Relaxed structures: YNbO4

The amount of N in YNbO4 was varied, by putting it in place of one O atom (4-fold site) in cells of 24 and 12 atoms. In each cell the atoms and the lattice relaxed.

N substituting for O (4-fold site) in YNbO4 (P2/c), 6.25% N, spin-polarized, relaxed in PBEsol:
24
Lattice="-4.7651 0.0101 -5.0545 5.0463 5.4157 -0.2856 5.0507 -5.4189 -0.2681" pbc="T T T"
Nb -0.779 -3.78 -5.25
Y -3.364 -1.288 -5.127
O 5.464 0.434 -4.785
O 0.431 0.409 -4.547
O 2.979 2.404 -4.268
N 3.153 -2.993 -4.235
O 0.361 -2.402 -3.896
O 0.272 3.034 -3.884
O 2.872 -0.366 -3.603
O -2.164 -0.443 -3.357
Nb 4.103 3.78 -2.909
Nb 4.032 -1.584 -2.831
Y 1.526 1.31 -2.755
Y 1.61 -4.132 -2.717
O 5.333 -0.414 -2.136
O 0.239 -0.418 -1.86
O 2.836 2.993 -1.643
O 5.22 -3.005 -1.484
O 2.817 -2.367 -1.544
O 5.249 2.405 -1.53
O 7.824 0.427 -1.239
O 2.698 0.398 -0.984
Y 6.531 -1.29 -0.366
Nb 3.975 1.552 -0.298

N substituting for O (4-fold site) in YNbO4 (P2/c), 12.5% N, spin-polarized, relaxed in PBEsol:
12
Lattice="-5.0342 0.0054 0.2928 0.2968 0.0243 -5.3815 0.007 -5.4328 0.025" pbc="T T T"
O -4.572 -4.993 -4.258
N -1.888 -3.001 -4.001
O -4.713 -2.377 -3.612
O -2.178 -0.39 -3.346
Nb -1.005 -1.605 -2.591
Y -3.477 -4.124 -2.446
O -4.78 -0.393 -1.578
O -2.227 -2.396 -1.323
O -4.833 -2.985 -0.93
O -2.314 -5.02 -0.677
Nb -1.036 -3.863 0.016
Y -3.593 -1.287 0.207
